Tetragonal CaHfAg2Sn4 from first principles

The starting structure is that of TbAgSn2 (P4/mmm), with Tb replaced by equal parts of Ca and Hf in one ordered arrangement.

How was it computed?
Quantum ESPRESSO relaxed the cell in PBEsol, with PseudoDojo 0.4.1 norm-conserving PBEsol pseudopotentials, cutoffs of 80 Ry for the orbitals and 320 Ry for the density, and Gaussian smearing of 0.1 eV. A copy was also relaxed with the machine-learned potential PET-OMat-S.

Computing times, on virtual CPUs of a shared server
Method | k-points | One run
PBEsol (Quantum ESPRESSO) | 8×8×4 | 3.9 min on 8 CPUs
r2SCAN (VASP) | 8×8×4 | not given
PET-OMat-S | n/a | under 1 s on 1 CPU
One run is the wall time to compute the 8-atom cell from scratch, at fixed geometry with those k-points, plus any analysis of its bands, orbitals and charges, which differs between methods.

The density of states is a broadened average over interpolated bands, and can be 20% or more from the value at the Fermi level itself. The k-mesh alone can make changes of about 3% in the density of states, so its trend here is hardly resolved.

What does the calculation predict?
Property | PBEsol | PET-OMat-S
Formation energy (eV/atom) | −0.297 | −0.261
Volume per atom (Å³) | 21.94 | 23.20
Bulk modulus (GPa) | n/a | 57
Density of states at E_F (states/eV per atom) | 0.42 | n/a

It has no band gap in PBEsol.

What is known of its stability?
At 0 K, PET-OMat-S finds no imaginary vibration in a supercell of 64 atoms.

Where are the atoms?
The crystal is tetragonal (P4/mmm). Its primitive cell in fractional coordinates:
a, b, c = 4.534, 4.534, 8.539 Å; α, β, γ = 90°, 90°, 90°
Ca 0 0 0.5
Ag 0.5 0.5 0
Ag 0.5 0.5 0.5
Sn 0 0.5 0.238
Sn 0.5 0 0.238
Sn 0 0.5 0.762
Sn 0.5 0 0.762
Hf 0 0 0